Relaxed structures: ZrPI

In ZrPI, every Zr atom was replaced by Ti, Sn or Hf. Each began in the structure of ZrPI, and the atoms and the lattice relaxed within its symmetry.

SnPI (P3m1), unstable to distortion according to a learned potential, relaxed in PBE+D3(BJ) (VASP):
{"group": "P3m1", "cell": {"a": 3.964, "c": 6.163}, "sites": [["I", "1c", "2/3", "1/3", 0.3057], ["P", "1a", 0, 0, 0.7525], ["Sn", "1b", "1/3", "2/3", 0.9419]]}

TiPI (P3m1), held on the lattice of ZrPI, relaxed in PBE+D3(BJ) (VASP):
{"group": "P3m1", "cell": {"a": 3.825, "c": 6.23}, "sites": [["I", "1c", "2/3", "1/3", 0.2618], ["P", "1a", 0, 0, 0.7845], ["Ti", "1b", "1/3", "2/3", 0.9536]]}
